Relaxed structures: Pt

Films of Pt with (001) faces were cut to different thicknesses. Each has the bulk's composition, and bare surfaces. The in-plane lattice was held at the bulk's, and all atoms relaxed.

The (001) surface of Pt (Fm-3m), 3.9 Å film, relaxed in r2SCAN:
2
Lattice="2.7861 0 0 0 2.7861 0 0 0 14.9701" pbc="T T F"
Pt 1.393 1.393 6.549
Pt 0 0 8.421

The (001) surface of Pt (Fm-3m), 5.9 Å film, relaxed in r2SCAN:
3
Lattice="2.7861 0 0 0 2.7861 0 0 0 16.9401" pbc="T T F"
Pt 1.393 1.393 6.562
Pt 0 0 8.47
Pt 1.393 1.393 10.378

The (001) surface of Pt (Fm-3m), 7.9 Å film, relaxed in r2SCAN:
4
Lattice="2.7861 0 0 0 2.7861 0 0 0 18.9102" pbc="T T F"
Pt 1.393 1.393 6.573
Pt 0 0 8.482
Pt 1.393 1.393 10.428
Pt 0 0 12.338

The (001) surface of Pt (Fm-3m), 9.9 Å film, relaxed in r2SCAN:
5
Lattice="2.7861 0 0 0 2.7861 0 0 0 20.8803" pbc="T T F"
Pt 1.393 1.393 6.564
Pt 0 0 8.484
Pt 1.393 1.393 10.44
Pt 0 0 12.397
Pt 1.393 1.393 14.316
